K2RuCl3Br3 (R3m)

K2RuCl3Br3 was built from K2ReCl3Br3 (R3m; itself made from K2ReCl6 by substitution) by replacing Re by Ru.

Structure relaxed by PBE in the program VASP. Relaxed separately: the machine-learned potential MACE-MPA-0.

Computing times, on virtual CPUs of a shared server
Method | k-points | One run
PBE (VASP) | 6×6×6 | 3 min on 4 CPUs
MACE-MPA-0 | n/a | under 1 s on 1 CPU
One run is the wall time to compute the 9-atom cell from scratch, at fixed geometry with those k-points, plus any analysis of its bands, orbitals and charges, which differs between methods.

The density of states is a broadened average over interpolated bands, and can be 20% or more from the value at the Fermi level itself. PBE often misses the gap of magnetic compounds like this one. The formation energy's elemental references include the Br2 molecule. Bulk K2RuCl3Br3 was computed with parallel spins. At its relaxed geometry under PBE, one antiparallel start ends about 30 meV per magnetic atom higher, and no other order was tried.

The crystal is trigonal (R3m). Its primitive cell in POSCAR format:
K2RuCl3Br3
1.0
5.8834 2.0984 3.6346
5.8834 -4.1968 0
5.8834 2.0984 -3.6346
Cl K Br Ru
3 2 3 1
Direct
0.7682 0.7682 0.227
0.7682 0.227 0.7682
0.227 0.7682 0.7682
0.7509 0.7509 0.7509
0.2493 0.2493 0.2493
0.2408 0.7572 0.2408
0.7572 0.2408 0.2408
0.2408 0.2408 0.7572
0.9976 0.9976 0.9976

Method | Formation energy (eV/atom) | Spin moment per atom (μB) | Volume per atom (Å³) | Density of states at E_F (states/eV per atom)
PBE | −1.133 | 0.22 | 29.91 | 0.65
MACE-MPA-0 | −1.222 | n/a | 30.46 | n/a

It has no band gap in PBE, and the states at the Fermi level are mainly Ru d.

At 0 K, MACE-MPA-0 finds it unstable, with imaginary vibration at the zone centre (down to 33i cm⁻¹).